Crystal record: Hf3TiS4Se4 (Pm)

The starting structure is that of HfS2 (P-3m1), with 1/4 of the Hf replaced by Ti and 1/2 of the S replaced by Se in one ordered arrangement.

Method
VASP relaxed the cell in HSE06+D3, with PBE PAW potentials (S, Ti_sv, Se, Hf_pv), a 450 eV cutoff, Gaussian smearing of 0.02 eV, 25% exact exchange screened at 0.2 1/Å, Pulay mixing, and energies, forces and stresses corrected to twice the k-points along each axis by r2SCAN's change. A copy was also relaxed with r2SCAN+D3(BJ) (our DFT code).

Computing times, on virtual CPUs of a shared Intel Xeon server
Method | k-points | One run
HSE06+D3 (VASP) | 2×4×1 | not given
r2SCAN+D3(BJ) (our DFT code) | 4×7×2 | 2.2 min on 2 CPUs
r2SCAN+rVV10 (VASP) | 4×7×2 | not given
TASK (VASP) | 4×7×2 | not given
One run is the wall time to compute the 12-atom cell from scratch, at fixed geometry with those k-points, plus any analysis of its bands, orbitals and charges, which differs between methods. Semilocal runs correct the energies, forces and stresses of HSE06+D3 (VASP) for a coarse k-mesh, and a single run's time leaves them out.

The formation energy's elemental references include the S8 molecule. HSE06+D3 (VASP): In tests on layered crystals, this functional mostly had a layer's own lattice within 1%, but put the layers 2 to 3% too far apart. The HSE06+D3 k-mesh is coarse, which can put its gap about 0.1 eV off.

Structure
The crystal is monoclinic (Pm). Its primitive cell in fractional coordinates:
a, b, c = 6.166, 3.627, 12.533 Å; α, β, γ = 90°, 90.01°, 90°
S 0.7761 0.5 0.9134
S 0.2267 0 0.336
S 0.7746 0 0.1625
S 0.2219 0 0.8256
Ti 0.001 0.5 0.7541
Se 0.2667 0.5 0.0813
Se 0.2472 0.5 0.5908
Se 0.7359 0.5 0.4156
Se 0.7501 0 0.676
Hf 0.0043 0 0.9946
Hf 0.0024 0.5 0.2481
Hf 0.9932 0 0.5021

Properties
Method | Band gap (eV) | Formation energy (eV/atom) | Volume per atom (Å³)
HSE06+D3 | 0.94 | n/a | 23.36
r2SCAN+D3(BJ) | 0.50 | −1.640 | 23.10

In HSE06+D3 the gap is indirect; the valence edge is mainly Se p and S p; the conduction edge is mainly Ti d and Hf d. Local-orbital LDA in the program SIESTA disagrees on the band gap, giving 0.14 eV. Rev-vdW-DF2 in the program VASP disagrees on the band gap, giving 0.19 eV.

Stability
At 0 K, rVV10 in our DFT code finds it unstable, with imaginary vibration at the zone centre (down to 82i cm⁻¹).